Orthorhombic Eu2Pd4As3P from first principles

This crystal was built from EuPd2P2 (I4/mmm) by replacing 75% of the P by As in an ordered pattern.

Method
We optimised the atoms and lattice with plane-wave PBEsol in our DFT code, keeping the symmetry. For comparison we relaxed it with the hybrid HSE06 (our DFT code).

Computing times, on virtual CPUs of a shared AMD EPYC server
Method | k-points | One run
PBEsol (our DFT code) | 6×6×5 | 2.8 min on 1 CPU
r2SCAN (our DFT code) | 6×6×5 | 2.5 min on 1 CPU
SCAN+rVV10 (VASP) | 6×6×5 | not given
HSE06 (our DFT code) | 6×6×5 | 93 s on 16 CPUs
HISS (our DFT code) | 6×6×5 | 97 s on 16 CPUs
One run is the wall time to compute the 10-atom cell from scratch, at fixed geometry with those k-points, plus any analysis of its bands, orbitals and charges, which differs between methods.

The formation energy's elemental references include orthorhombic P. PBEsol: Without U the 4f levels lie too near the Fermi level. HSE06: An open 4f shell can settle in one of several states, which need not be the lowest. HSE06 tends to make a metal's bands too wide and its moments too large, so a GGA is often nearer to measurement. Bulk Eu2Pd4As3P was computed with parallel spins. At its relaxed geometry under PBEsol, the lower of two antiparallel starts ends within 15 meV per magnetic atom, so the true order is left open.

Structure
data_Eu2Pd4As3P
_symmetry_space_group_name_H-M 'Amm2'
_symmetry_Int_Tables_number 38
_cell_length_a 6.022
_cell_length_b 5.979
_cell_length_c 10.092
_cell_angle_alpha 90
_cell_angle_beta 90
_cell_angle_gamma 90
loop_
_atom_site_label
_atom_site_fract_x
_atom_site_fract_y
_atom_site_fract_z
As1 0.5 0 0.1114
As2 0 0 0.6216
As3 0 0 0.3764
P1 0.5 0 0.8772
Pd1 0.2606 0.2566 0.2536
Eu1 0 0 0.9996
Eu2 0.5 0 0.4994

Properties
Property | PBEsol | HSE06
Formation energy (eV/atom) | −0.888 | −0.958
Spin moment per atom (μB) | 1.34 | 1.39
Volume per atom (Å³) | 18.17 | 18.86
Bulk modulus (GPa) | 108 | n/a

It has no band gap in PBEsol, and the states at the Fermi level are mainly Eu f. It has none in HSE06 or HISS either.

Stability
At 0 K, PBEsol finds no imaginary vibration at the zone centre, though the machine-learned potential PET-OMat-S finds it unstable, with imaginary vibration in a supercell of 80 atoms (down to 28i cm⁻¹). Its PBEsol energy of mixing from EuPd2P2 and EuPd2As2 in the I4/mmm structure is +3 meV/atom.